Relaxed structures: PdNi2S4

In PdNi2S4, one Ni atom in 8 was replaced by Mn, Co or Zn. All runs used one cell of 28 atoms, in which the atoms and the lattice relaxed.

PdNi2S4 (I41/amd), relaxed in PBEsol (our DFT code):
{"group": "I4_1/amd", "origin": 2, "cell": {"a": 6.744, "c": 9.535}, "sites": [["Ni", "8d", 0, 0, 0.5], ["Pd", "4a", 0, 0.25, 0.875], ["S", "16h", 0, 0.0289, 0.2643]]}

PdNi2S4 (I41/amd), relaxed in vdW-DF3-opt1 (Quantum ESPRESSO):
{"group": "I4_1/amd", "origin": 2, "cell": {"a": 6.785, "c": 9.591}, "sites": [["Ni", "8d", 0, 0, 0.5], ["Pd", "4a", 0, 0.25, 0.875], ["S", "16h", 0, 0.0289, 0.2642]]}

Mn substituting for Ni in PdNi2S4 (I41/amd), 1 in 8, spin-polarized, relaxed in PBEsol (our DFT code):
{"group": "P2/m", "cell": {"a": 6.726, "b": 6.784, "c": 9.531, "beta": 90.86}, "sites": [["Mn", "1c", 0, 0, 0.5], ["Ni", "1b", 0, 0.5, 0], ["Ni", "1e", 0.5, 0.5, 0], ["Ni", "1g", 0.5, 0, 0.5], ["Ni", "4o", 0.2475, 0.2503, 0.7501], ["Pd", "2m", 0.2515, 0, 0.1199], ["Pd", "2n", 0.2593, 0.5, 0.3737], ["S", "2m", 0.0255, 0, 0.7379], ["S", "2m", 0.47, 0, 0.7362], ["S", "2n", 0.0245, 0.5, 0.7628], ["S", "2n", 0.4674, 0.5, 0.7652], ["S", "4o", 0.2495, 0.2801, 0.9855], ["S", "4o", 0.2506, 0.2225, 0.5137]]}

Co substituting for Ni in PdNi2S4 (I41/amd), 1 in 8, relaxed in PBEsol (our DFT code):
{"group": "P2/m", "cell": {"a": 6.715, "b": 6.748, "c": 9.522, "beta": 90.39}, "sites": [["Co", "1c", 0, 0, 0.5], ["Ni", "1b", 0, 0.5, 0], ["Ni", "1e", 0.5, 0.5, 0], ["Ni", "1g", 0.5, 0, 0.5], ["Ni", "4o", 0.2485, 0.2502, 0.7494], ["Pd", "2m", 0.2495, 0, 0.1236], ["Pd", "2n", 0.2541, 0.5, 0.3757], ["S", "2m", 0.0267, 0, 0.7324], ["S", "2m", 0.4704, 0, 0.7348], ["S", "2n", 0.0265, 0.5, 0.7629], ["S", "2n", 0.4698, 0.5, 0.7642], ["S", "4o", 0.2467, 0.2187, 0.5135], ["S", "4o", 0.2497, 0.2786, 0.9852]]}

Co substituting for Ni in PdNi2S4 (I41/amd), 1 in 8, relaxed in r2SCAN (our DFT code):
{"group": "P2/m", "cell": {"a": 6.783, "b": 6.816, "c": 9.613, "beta": 90.37}, "sites": [["Co", "1c", 0, 0, 0.5], ["Ni", "1b", 0, 0.5, 0], ["Ni", "1e", 0.5, 0.5, 0], ["Ni", "1g", 0.5, 0, 0.5], ["Ni", "4o", 0.2486, 0.2501, 0.7493], ["Pd", "2m", 0.2501, 0, 0.1234], ["Pd", "2n", 0.2538, 0.5, 0.3751], ["S", "2m", 0.0267, 0, 0.7332], ["S", "2m", 0.471, 0, 0.7351], ["S", "2n", 0.0263, 0.5, 0.7625], ["S", "2n", 0.4702, 0.5, 0.7639], ["S", "4o", 0.2473, 0.2194, 0.5133], ["S", "4o", 0.2498, 0.2783, 0.9854]]}

Zn substituting for Ni in PdNi2S4 (I41/amd), 1 in 8, relaxed in PBEsol (our DFT code):
{"group": "P2/m", "cell": {"a": 6.798, "b": 6.764, "c": 9.6, "beta": 90.44}, "sites": [["Ni", "1d", 0.5, 0, 0], ["Ni", "1f", 0, 0.5, 0.5], ["Ni", "1h", 0.5, 0.5, 0.5], ["Ni", "4o", 0.2529, 0.2513, 0.7469], ["Pd", "2m", 0.2566, 0, 0.3778], ["Pd", "2n", 0.2478, 0.5, 0.1303], ["S", "2m", 0.0342, 0, 0.7483], ["S", "2m", 0.4709, 0, 0.7634], ["S", "2n", 0.0297, 0.5, 0.734], ["S", "2n", 0.473, 0.5, 0.7328], ["S", "4o", 0.2516, 0.2809, 0.5129], ["S", "4o", 0.2644, 0.2325, 0.9819], ["Zn", "1a", 0, 0, 0]]}

Zn substituting for Ni in PdNi2S4 (I41/amd), 1 in 8, relaxed in vdW-DF3-opt1 (Quantum ESPRESSO):
{"group": "P2/m", "cell": {"a": 6.843, "b": 6.8, "c": 9.657, "beta": 90.56}, "sites": [["Ni", "1d", 0.5, 0, 0], ["Ni", "1f", 0, 0.5, 0.5], ["Ni", "1h", 0.5, 0.5, 0.5], ["Ni", "4o", 0.2533, 0.2512, 0.7468], ["Pd", "2m", 0.2566, 0, 0.3773], ["Pd", "2n", 0.2466, 0.5, 0.1303], ["S", "2m", 0.0348, 0, 0.7483], ["S", "2m", 0.4712, 0, 0.7634], ["S", "2n", 0.0303, 0.5, 0.7339], ["S", "2n", 0.4736, 0.5, 0.7328], ["S", "4o", 0.2517, 0.2809, 0.5128], ["S", "4o", 0.2643, 0.2323, 0.9817], ["Zn", "1a", 0, 0, 0]]}

Zn substituting for Ni in PdNi2S4 (I41/amd), 1 in 8, relaxed in r2SCAN (our DFT code):
{"group": "P2/m", "cell": {"a": 6.874, "b": 6.826, "c": 9.694, "beta": 90.54}, "sites": [["Ni", "1d", 0.5, 0, 0], ["Ni", "1f", 0, 0.5, 0.5], ["Ni", "1h", 0.5, 0.5, 0.5], ["Ni", "4o", 0.2532, 0.2512, 0.7467], ["Pd", "2m", 0.2566, 0, 0.3775], ["Pd", "2n", 0.247, 0.5, 0.1305], ["S", "2m", 0.0346, 0, 0.7479], ["S", "2m", 0.4717, 0, 0.7632], ["S", "2n", 0.0297, 0.5, 0.7343], ["S", "2n", 0.4739, 0.5, 0.7329], ["S", "4o", 0.2518, 0.2806, 0.5124], ["S", "4o", 0.264, 0.2325, 0.9819], ["Zn", "1a", 0, 0, 0]]}
